VTaC2 (P-6)

The starting structure is that of TaN (P-62m), with half of the Ta replaced by V and N replaced by C in one ordered arrangement.

Method
PBEsol: plane-wave DFT (GPAW), gave the structure
PET-OMAD-S: machine-learned potential, relaxed for itself

Computing times, on virtual CPUs of a shared server
Method | k-points | One run
PBEsol (GPAW) | 7×7×6 | 4.7 min on 2 CPUs
revTPSS (VASP) | 7×7×6 | not given
PET-OMAD-S | n/a | under 1 s on 1 CPU
One run is the wall time to compute the 12-atom cell from scratch, at fixed geometry with those k-points, plus any analysis of its bands, orbitals and charges, which differs between methods.

The density of states is a broadened average over interpolated bands, and can be 20% or more from the value at the Fermi level itself. The formation energy's elemental references include diamond-cubic C.

Structure
The crystal is hexagonal (P-6). Its primitive cell in fractional coordinates:
a, b, c = 5.146, 5.146, 5.799 Å; α, β, γ = 90°, 90°, 120°
C 0.3776 0.9925 0.7605
C 0.6148 0.6224 0.7605
C 0.0075 0.3852 0.7605
C 0.3776 0.9925 0.2395
C 0.6148 0.6224 0.2395
C 0.0075 0.3852 0.2395
V 0 0 0.7172
V 0.3333 0.6667 0
V 0 0 0.2828
Ta 0.6667 0.3333 0
Ta 0.3333 0.6667 0.5
Ta 0.6667 0.3333 0.5

Stability
At 0 K, PET-OMAD-S finds no imaginary vibration in a supercell of 48 atoms.

Properties
Formation energy (eV/atom): PBEsol gives −0.015, PET-OMAD-S gives −0.085
Volume per atom (Å³): PBEsol gives 11.08, PET-OMAD-S gives 10.97
Bulk modulus (GPa): PET-OMAD-S gives 261
Density of states within 0.4 eV of E_F (states/eV per atom): PBEsol gives 0.51

It has no band gap in PBEsol, and the states at the Fermi level are mainly V d and Ta d.